Relaxed structures: HgS

In HgS, every S atom was replaced by Se or Te. Each began in the structure of HgS, and the atoms and the lattice relaxed within its symmetry.

HgSe (F-43m), held on the lattice of HgS, relaxed in PBEsol (VASP):
{"group": "F-43m", "cell": {"a": 5.889}, "sites": [["Hg", "4a", 0, 0, 0], ["Se", "4c", 0.25, 0.25, 0.25]]}

HgSe (F-43m), held on the lattice of HgS, relaxed in PBE (GPAW):
{"group": "F-43m", "cell": {"a": 6.003}, "sites": [["Hg", "4a", 0, 0, 0], ["Se", "4c", 0.25, 0.25, 0.25]]}

HgSe (F-43m), held on the lattice of HgS, relaxed in LDA (SIESTA):
{"group": "F-43m", "cell": {"a": 5.835}, "sites": [["Hg", "4a", 0, 0, 0], ["Se", "4c", 0.25, 0.25, 0.25]]}
